Crystal record: LaGaN2 (P3121)

LaGaN2 was built from LaFeN2 (P3121) by replacing Fe by Ga.

The geometry is from r2SCAN (VASP, 520 eV cutoff) under symmetry constraints. Single-point runs followed with the hybrid HSE06 (VASP). Values from PBEsol (VASP) and the machine-learned potential MACE-MPA-0 follow a separate relaxation.

Computing times, on virtual CPUs of a shared Intel Xeon server
Method | k-points | One run
r2SCAN (VASP) | 7×7×5 | 1.8 min on 12 CPUs
PBEsol (VASP) | 7×7×5 | 4.2 min on 2 CPUs
OFR2 (VASP) | 7×7×5 | 21 min on 2 CPUs
HSE06 (VASP) | 4×4×3 | 19 min on 16 CPUs
MACE-MPA-0 | n/a | under 1 s on 1 CPU
One run is the wall time to compute the 12-atom cell from scratch, at fixed geometry with those k-points, plus any analysis of its bands, orbitals and charges, which differs between methods.

The crystal is trigonal (P3121). Its primitive cell in extended XYZ format, in Å:
12
Lattice="5.68 0 0 -2.84 4.919 0 0 0 6.5348" pbc="T T T"
N -1.372 3.398 6.181
N 0.584 2.032 1.825
N 0.789 4.408 4.003
N 3.629 0.511 0.353
N 1.468 1.521 4.71
N 3.424 2.887 2.532
Ga 2.354 0 5.446
Ga -1.177 2.039 1.089
Ga 1.663 2.88 3.267
La 1.973 0 2.178
La -0.987 1.709 4.357
La 1.853 3.21 0

La has 4 N at 2.49 to 2.52 Å; Ga has 4 N at 1.91 to 1.99 Å.

Property | r2SCAN | HSE06 | PBEsol | MACE-MPA-0
Band gap (eV) | 3.04 | 3.77 | 2.63 | n/a
Formation energy (eV/atom) | −1.133 | n/a | −1.020 | −0.933
Volume per atom (Å³) | 15.22 | n/a | 14.93 | 15.45
Bulk modulus (GPa) | n/a | n/a | n/a | 113
Harmonic-mean electron mass (m_e) | 0.923 | n/a | 0.921 | n/a
Harmonic-mean hole mass (m_e) | 1.22 | n/a | 1.26 | n/a

In r2SCAN the gap is indirect; the valence edge is mainly N p.

At 0 K, MACE-MPA-0 finds no imaginary vibration at the zone centre.